Relaxed structures: Sr2Hf2Pb2Bi

Shear strain was applied to Sr2Hf2Pb2Bi between [001] and [010]. The strain is the decrease of the right angle between them, in hundredths of a radian. Indices refer to the conventional cell of the ordered crystal (Cc). Only the atoms relaxed in the strained cells.

Sr2Hf2Pb2Bi (Cc), +1.5% shear strain between [001] and [010], relaxed in PBE (VASP):
14
Lattice="2.4264 -7.2161 4.622 2.5349 7.2533 4.622 -6.4402 -0.0483 0.0007" pbc="T T T"
Sr -3.858 -3.578 2.837
Sr -0.607 3.539 2.853
Hf -2.275 0.024 3.156
Hf 0.952 -0.042 3.154
Pb -0.663 -2.849 4.037
Pb -3.859 2.817 4.032
Pb 1.87 -6.201 5.222
Pb -1.234 6.221 5.222
Bi 2.607 -1.4 5.304
Bi -0.626 1.374 5.297
Hf -1.435 -5.238 5.869
Hf 1.906 5.274 5.88
Sr -0.955 -1.264 7.094
Sr 2.286 1.28 7.069

Sr2Hf2Pb2Bi (Cc), +3% shear strain between [001] and [010], relaxed in PBE (VASP):
14
Lattice="2.3721 -7.1975 4.6221 2.5892 7.2719 4.622 -6.4402 -0.0965 0.0007" pbc="T T T"
Hf -0.625 -1.969 1.264
Sr -3.872 -3.609 2.829
Sr -0.594 3.53 2.86
Hf -2.28 0.003 3.155
Hf 0.957 -0.04 3.154
Pb -0.673 -2.854 4.041
Pb -3.848 2.789 4.029
Pb 1.814 -6.18 5.223
Pb -1.177 6.221 5.222
Bi 2.615 -1.404 5.308
Bi -0.633 1.35 5.293
Hf -1.498 -5.228 5.862
Sr -0.964 -1.268 7.107
Sr 2.296 1.298 7.056

Sr2Hf2Pb2Bi (Cc), +4.5% shear strain between [001] and [010], relaxed in PBE (VASP):
14
Lattice="2.3178 -7.1789 4.6221 2.6435 7.2905 4.622 -6.4402 -0.1448 0.0007" pbc="T T T"
Hf -0.622 -1.96 1.27
Sr -3.886 -3.641 2.82
Sr -0.58 3.522 2.866
Hf -2.284 -0.018 3.155
Hf 0.961 -0.038 3.153
Pb -0.683 -2.861 4.046
Pb -3.836 2.763 4.027
Pb 1.757 -6.159 5.223
Pb -1.12 6.22 5.222
Bi 2.624 -1.407 5.312
Bi -0.638 1.328 5.289
Hf -1.56 -5.218 5.856
Sr 2.306 1.316 7.045
Sr -0.973 -1.27 7.119
